Crystal record: Ba2SrSi6 (C2/m)

The starting structure is that of BaSi2 (P-3m1), with 1/3 of the Ba replaced by Sr in one ordered arrangement.

The geometry is from PBEsol (420 eV cutoff) under symmetry constraints. Values from the machine-learned potential MACE-MPA-0 follow a separate relaxation.

Computing times, on virtual CPUs of a shared Intel Xeon (Granite Rapids) server
Method | k-points | One run
PBEsol | 8×6×8 | 49 s on 1 CPU
r2SCAN+D4+SOC | 8×6×8 | 5.9 min on 4 CPUs
MACE-MPA-0 | n/a | under 1 s on 1 CPU
One run is the wall time to compute the 9-atom cell from scratch, at fixed geometry with those k-points, plus any analysis of its bands, orbitals and charges, which differs between methods.

The density of states is a broadened average over interpolated bands, and can be 20% or more from the value at the Fermi level itself.

Property | Method and value
Formation energy (eV/atom) | PBEsol gives −0.426, MACE-MPA-0 gives −0.353
Volume per atom (Å³) | PBEsol gives 23.93, MACE-MPA-0 gives 24.85
Bulk modulus (GPa) | PBEsol gives 57, MACE-MPA-0 gives 55
Density of states at E_F (states/eV per atom) | PBEsol gives 0.29
Shear modulus (GPa) | PBEsol gives 39, MACE-MPA-0 gives 30
Debye temperature from elasticity (K) | PBEsol gives 352, MACE-MPA-0 gives 314

It has no band gap in PBEsol.

At 0 K, PBEsol finds no imaginary vibration at the zone centre.

The crystal is monoclinic (C2/m). Its primitive cell in JSON:
{"lattice_angstrom": [[0.0, 4.0168, 0.0], [0.0095, 0.0, 5.1561], [10.3999, -2.0084, 0.0185]], "species": ["Si", "Si", "Si", "Si", "Si", "Si", "Sr", "Ba", "Ba"], "fractional": [[0.1087, 0.4409, 0.2175], [0.554, 0.5817, 0.1081], [0.446, 0.4183, 0.8919], [0.8913, 0.5591, 0.7825], [0.7786, 0.4415, 0.5572], [0.2214, 0.5585, 0.4428], [0.0, 0.0, 0.0], [0.6664, 0.0046, 0.3328], [0.3336, 0.9954, 0.6672]]}